Relaxed structures: KCN

In KCN, a fraction x of the N atoms was replaced by P. Every composition used one cell of 12 atoms with 4 of these sites, and the atoms and the lattice relaxed.

KCN (Cc), relaxed in r2SCAN (VASP):
{"group": "Cc", "cell": {"a": 7.406, "b": 4.409, "c": 8.822, "beta": 108.62}, "sites": [["C", "4a", 0.2378, 0.3019, 0.7005], ["K", "4a", 0.4989, 0.2987, 0.495], ["N", "4a", 0.2678, 0.183, 0.8251]]}

KCP (Cc), relaxed in PBEsol (our DFT code):
{"group": "Cc", "cell": {"a": 8.182, "b": 4.632, "c": 9.934, "beta": 102.94}, "sites": [["C", "4a", 0.2105, 0.2898, 0.6573], ["K", "4a", 0.0132, 0.2157, 0.0479], ["P", "4a", 0.2808, 0.2096, 0.8154]]}
